Crystal record: NaAsSeTe (P3m1)

NaAsSeTe was modelled from NaSbSeTe (P3m1; itself made from MgSe by substitution) by replacing Sb by As.

GPAW relaxed the cell in PBEsol, with GPAW's PBE PAW data sets, plane waves to 550 eV, Gaussian smearing of 0.02 eV. That geometry also served for the hybrid HSE06 (VASP) and mBJ (VASP). A copy was also relaxed with the machine-learned potential PET-OMat-S.

Computing times, on virtual CPUs of a shared server
Method | k-points | One run
PBEsol (GPAW) | 7×7×5 | 30 s on 2 CPUs
mBJ (VASP) | 7×7×5 | not given
HSE06 (VASP) | 4×4×3 | not given
PET-OMat-S | n/a | under 1 s on 1 CPU
One run is the wall time to compute the 4-atom cell from scratch, at fixed geometry with those k-points, plus any analysis of its bands, orbitals and charges, which differs between methods.

The cell's proportions changed by 23% as it relaxed. A machine-learned potential finds that this structure, once disturbed, distorts and gains at least 173 meV per atom. Spin-orbit coupling is left out of the properties listed below, though the crystal holds Te.

Trigonal, P3m1 (No. 156), with a = 4.613 Å, c = 7.162 Å
Na 1a (0, 0, 0.014)
Se 1a (0, 0, 0.417)
As 1b (1/3, 2/3, 0.485)
Te 1b (1/3, 2/3, 0.834)

Na has 1 Se at 2.89 and 3 Te at 2.96 Å.

At 0 K, PET-OMat-S finds it unstable against strain.

Property | Method and value
Band gap (eV) | PBEsol gives 0.58, HSE06 gives 0.85, mBJ gives 0.82
Formation energy (eV/atom) | PBEsol gives −0.191, PET-OMat-S gives −0.246
Volume per atom (Å³) | PBEsol gives 33.00, PET-OMat-S gives 34.68
Harmonic-mean electron mass (m_e) | mBJ gives 0.289
Harmonic-mean hole mass (m_e) | PBEsol gives 0.18

In PBEsol the gap is indirect; the valence edge is mainly Se p; the conduction edge is mainly As p. Local-orbital PBE+D4 in the program CP2K has no result, as it failed a test of convergence.